Computed properties of Pb2Mg2SnSe5 (R3m)

Pb2Mg2SnSe5 was derived from Pb2Cd2SnSe5 (R-3m; itself made from Pb4SnTe5 by substitution) by rearranging the Sn and Pb atoms into a pattern of space group R3m, then replacing Cd by Mg.

Method
PBEsol: plane-wave DFT (VASP), gave the structure
PET-MAD-S 1.6: machine-learned potential, relaxed for itself

Computing times, on virtual CPUs of a shared Intel Xeon server
Method | k-points | One run
PBEsol (VASP) | 8×8×8 | 4 min on 12 CPUs
PET-MAD-S 1.6 | n/a | under 1 s on 1 CPU
One run is the wall time to compute the 20-atom cell from scratch, at fixed geometry with those k-points, plus any analysis of its bands, orbitals and charges, which differs between methods.

Spin-orbit coupling is left out of the properties listed below, though the crystal holds Pb.

Properties
Property | PBEsol | PET-MAD-S 1.6
Band gap (eV) | 0.21 | n/a
Formation energy (eV/atom) | −0.769 | −0.905
Volume per atom (Å³) | 24.86 | 25.45
Bulk modulus (GPa) | n/a | 54

Stability
At 0 K, PET-MAD-S 1.6 finds no imaginary vibration in a supercell of 80 atoms.

Structure
data_Pb2Mg2SnSe5
_symmetry_space_group_name_H-M 'R3m'
_symmetry_Int_Tables_number 160
_cell_length_a 4.112
_cell_length_b 4.112
_cell_length_c 101.874
_cell_angle_alpha 90
_cell_angle_beta 90
_cell_angle_gamma 120
loop_
_atom_site_label
_atom_site_fract_x
_atom_site_fract_y
_atom_site_fract_z
Se1 0 0 0.1485
Se2 0 0 0.6485
Se3 0 0 0.7497
Se4 0 0 0.2495
Se5 0 0 0.4533
Se6 0 0 0.9533
Se7 0 0 0.3508
Se8 0 0 0.8526
Se9 0 0 0.0461
Se10 0 0 0.5478
Mg1 0 0 0.6985
Mg2 0 0 0.2001
Mg3 0 0 0.8008
Mg4 0 0 0.3008
Sn1 0 0 0.9997
Pb1 0 0 0.5005
Pb2 0 0 0.3982
Sn2 0 0 0.899
Pb3 0 0 0.1012
Pb4 0 0 0.6011

Mg has 6 Se at 2.78 to 2.79 Å; Sn has 6 Se at 2.95 to 2.99 Å; Pb has 6 Se at 3.01 to 3.05 Å.